Relaxed structures: LaIr2CoAl4

In LaIr2CoAl4, one Ir atom in 8 was replaced by Fe, Ru or Rh. All runs used one cell of 32 atoms, in which the atoms and the lattice relaxed.

LaIr2CoAl4 (R-3m), relaxed in HSE06:
{"group": "R-3m", "cell": {"a": 4.163, "c": 26.849}, "sites": [["Al", "6c", 0, 0, 0.1349], ["Al", "6c", 0, 0, 0.4111], ["Co", "3b", 0, 0, 0.5], ["Ir", "6c", 0, 0, 0.2292], ["La", "3a", 0, 0, 0]]}

Fe substituting for Ir in LaIr2CoAl4 (R-3m), 1 in 8, relaxed in r2SCAN:
{"group": "R3m", "cell": {"a": 8.312, "c": 26.945}, "sites": [["Al", "3a", 0, 0, 0.0884], ["Al", "3a", 0, 0, 0.3629], ["Al", "3a", 0, 0, 0.6351], ["Al", "3a", 0, 0, 0.9114], ["Al", "9b", 0, 0.5, 0.3642], ["Al", "9b", 0.0011, 0.5005, 0.0886], ["Al", "9b", 0.011, 0.5055, 0.9123], ["Al", "9b", 0.1696, 0.3391, 0.9682], ["Co", "3a", 0, 0, 0.9997], ["Co", "9b", 0.0007, 0.5003, 0.0001], ["Fe", "3a", 0, 0, 0.2717], ["Ir", "3a", 0, 0, 0.7301], ["Ir", "9b", 0.0003, 0.5001, 0.73], ["Ir", "9b", 0.0007, 0.5004, 0.2697], ["La", "3a", 0, 0, 0.5019], ["La", "9b", 0.0008, 0.5004, 0.4998]]}

Fe substituting for Ir in LaIr2CoAl4 (R-3m), 1 in 8, relaxed in PBEsol:
{"group": "R3m", "cell": {"a": 8.294, "c": 26.592}, "sites": [["Al", "3a", 0, 0, 0.0899], ["Al", "3a", 0, 0, 0.3636], ["Al", "3a", 0, 0, 0.6348], ["Al", "3a", 0, 0, 0.91], ["Al", "9b", 0, 0.5, 0.3646], ["Al", "9b", 0.0012, 0.5006, 0.0902], ["Al", "9b", 0.0112, 0.5056, 0.9109], ["Al", "9b", 0.1695, 0.339, 0.9678], ["Co", "3a", 0, 0, 0.9997], ["Co", "9b", 0.0007, 0.5003, 0.0001], ["Fe", "3a", 0, 0, 0.2712], ["Ir", "3a", 0, 0, 0.7308], ["Ir", "9b", 0.0003, 0.5001, 0.7306], ["Ir", "9b", 0.0008, 0.5004, 0.2689], ["La", "3a", 0, 0, 0.5019], ["La", "9b", 0.0006, 0.5003, 0.4997]]}

Fe substituting for Ir in LaIr2CoAl4 (R-3m), 1 in 8, relaxed in HSE06:
{"group": "R3m", "cell": {"a": 8.298, "c": 26.808}, "sites": [["Al", "3a", 0, 0, 0.0887], ["Al", "3a", 0, 0, 0.3651], ["Al", "3a", 0, 0, 0.6373], ["Al", "3a", 0, 0, 0.9115], ["Al", "9b", 0.0063, 0.5032, 0.3654], ["Al", "9b", 0.1668, 0.3336, 0.9687], ["Al", "9b", 0.1674, 0.3349, 0.2446], ["Al", "9b", 0.1726, 0.3452, 0.4212], ["Co", "3a", 0, 0, 0.0002], ["Co", "9b", 0.1669, 0.3338, 0.3332], ["Fe", "3a", 0, 0, 0.7281], ["Ir", "3a", 0, 0, 0.27], ["Ir", "9b", 0.1667, 0.3335, 0.6037], ["Ir", "9b", 0.167, 0.334, 0.0631], ["La", "3a", 0, 0, 0.4977], ["La", "9b", 0.1676, 0.3351, 0.8337]]}

Ru substituting for Ir in LaIr2CoAl4 (R-3m), 1 in 8, relaxed in r2SCAN:
{"group": "R3m", "cell": {"a": 8.341, "c": 26.958}, "sites": [["Al", "3a", 0, 0, 0.1365], ["Al", "3a", 0, 0, 0.4115], ["Al", "3a", 0, 0, 0.5886], ["Al", "3a", 0, 0, 0.8645], ["Al", "9b", 0.002, 0.501, 0.8647], ["Al", "9b", 0.1667, 0.3334, 0.4687], ["Al", "9b", 0.1671, 0.3342, 0.7448], ["Al", "9b", 0.1673, 0.3345, 0.9214], ["Co", "3a", 0, 0, 0.5002], ["Co", "9b", 0.0007, 0.5003, 0.4998], ["Ir", "3a", 0, 0, 0.7697], ["Ir", "9b", 0.1667, 0.3334, 0.5632], ["Ir", "9b", 0.1668, 0.3337, 0.1033], ["La", "3a", 0, 0, 0.9999], ["La", "9b", 0.1672, 0.3344, 0.3336], ["Ru", "3a", 0, 0, 0.2306]]}

Ru substituting for Ir in LaIr2CoAl4 (R-3m), 1 in 8, relaxed in PBEsol:
{"group": "R3m", "cell": {"a": 8.323, "c": 26.592}, "sites": [["Al", "3a", 0, 0, 0.1359], ["Al", "3a", 0, 0, 0.41], ["Al", "3a", 0, 0, 0.5901], ["Al", "3a", 0, 0, 0.8649], ["Al", "9b", 0.002, 0.501, 0.8651], ["Al", "9b", 0.1667, 0.3334, 0.4684], ["Al", "9b", 0.1671, 0.3342, 0.7433], ["Al", "9b", 0.1674, 0.3348, 0.9229], ["Co", "3a", 0, 0, 0.5002], ["Co", "9b", 0.0007, 0.5004, 0.4998], ["Ir", "3a", 0, 0, 0.769], ["Ir", "9b", 0.1667, 0.3334, 0.564], ["Ir", "9b", 0.1668, 0.3337, 0.1026], ["La", "3a", 0, 0, 0.9998], ["La", "9b", 0.1671, 0.3342, 0.3336], ["Ru", "3a", 0, 0, 0.2311]]}

Ru substituting for Ir in LaIr2CoAl4 (R-3m), 1 in 8, relaxed in HSE06:
{"group": "R3m", "cell": {"a": 8.328, "c": 26.819}, "sites": [["Al", "3a", 0, 0, 0.1364], ["Al", "3a", 0, 0, 0.4113], ["Al", "3a", 0, 0, 0.5888], ["Al", "3a", 0, 0, 0.8648], ["Al", "9b", 0.0024, 0.5012, 0.8651], ["Al", "9b", 0.1668, 0.3335, 0.4684], ["Al", "9b", 0.1672, 0.3344, 0.7446], ["Al", "9b", 0.1676, 0.3352, 0.9216], ["Co", "3a", 0, 0, 0.5002], ["Co", "9b", 0.001, 0.5005, 0.4997], ["Ir", "3a", 0, 0, 0.7699], ["Ir", "9b", 0.1667, 0.3334, 0.5628], ["Ir", "9b", 0.1668, 0.3336, 0.1038], ["La", "3a", 0, 0, 0.9997], ["La", "9b", 0.1673, 0.3346, 0.3337], ["Ru", "3a", 0, 0, 0.2303]]}

Rh substituting for Ir in LaIr2CoAl4 (R-3m), 1 in 8, relaxed in r2SCAN:
{"group": "R3m", "cell": {"a": 8.333, "c": 27.003}, "sites": [["Al", "3a", 0, 0, 0.0887], ["Al", "3a", 0, 0, 0.3646], ["Al", "3a", 0, 0, 0.6354], ["Al", "3a", 0, 0, 0.9115], ["Al", "9b", 0.0003, 0.5001, 0.3645], ["Al", "9b", 0.0004, 0.5002, 0.0884], ["Al", "9b", 0.0011, 0.5006, 0.9115], ["Al", "9b", 0.1668, 0.3336, 0.9688], ["Co", "3a", 0, 0, 0.0001], ["Co", "9b", 0.1668, 0.3336, 0.3333], ["Ir", "3a", 0, 0, 0.7299], ["Ir", "9b", 0.0001, 0.5, 0.2702], ["Ir", "9b", 0.0001, 0.5001, 0.7297], ["La", "3a", 0, 0, 0.5002], ["La", "9b", 0.0024, 0.5012, 0.4997], ["Rh", "3a", 0, 0, 0.271]]}

Rh substituting for Ir in LaIr2CoAl4 (R-3m), 1 in 8, relaxed in PBEsol:
{"group": "R3m", "cell": {"a": 8.316, "c": 26.633}, "sites": [["Al", "3a", 0, 0, 0.0899], ["Al", "3a", 0, 0, 0.365], ["Al", "3a", 0, 0, 0.635], ["Al", "3a", 0, 0, 0.9097], ["Al", "9b", 0.0004, 0.5002, 0.3649], ["Al", "9b", 0.1668, 0.3336, 0.9684], ["Al", "9b", 0.1669, 0.3338, 0.2434], ["Al", "9b", 0.1674, 0.3349, 0.4233], ["Co", "3a", 0, 0, 0.9999], ["Co", "9b", 0.0003, 0.5002, 0.0001], ["Ir", "3a", 0, 0, 0.2693], ["Ir", "9b", 0.1667, 0.3334, 0.064], ["Ir", "9b", 0.1668, 0.3335, 0.6028], ["La", "3a", 0, 0, 0.4997], ["La", "9b", 0.1678, 0.3357, 0.8336], ["Rh", "3a", 0, 0, 0.7297]]}

Rh substituting for Ir in LaIr2CoAl4 (R-3m), 1 in 8, relaxed in HSE06:
{"group": "R3m", "cell": {"a": 8.319, "c": 26.883}, "sites": [["Al", "3a", 0, 0, 0.135], ["Al", "3a", 0, 0, 0.4112], ["Al", "3a", 0, 0, 0.589], ["Al", "3a", 0, 0, 0.865], ["Al", "9b", 0.0003, 0.5001, 0.865], ["Al", "9b", 0.0006, 0.5003, 0.5887], ["Al", "9b", 0.001, 0.5005, 0.4112], ["Al", "9b", 0.1669, 0.3337, 0.4684], ["Co", "3a", 0, 0, 0.5], ["Co", "9b", 0.167, 0.3339, 0.8333], ["Ir", "3a", 0, 0, 0.2295], ["Ir", "9b", 0, 0.5, 0.2291], ["Ir", "9b", 0.0001, 0.5, 0.7708], ["La", "3a", 0, 0, 0.0002], ["La", "9b", 0.0027, 0.5014, 0.9997], ["Rh", "3a", 0, 0, 0.7715]]}
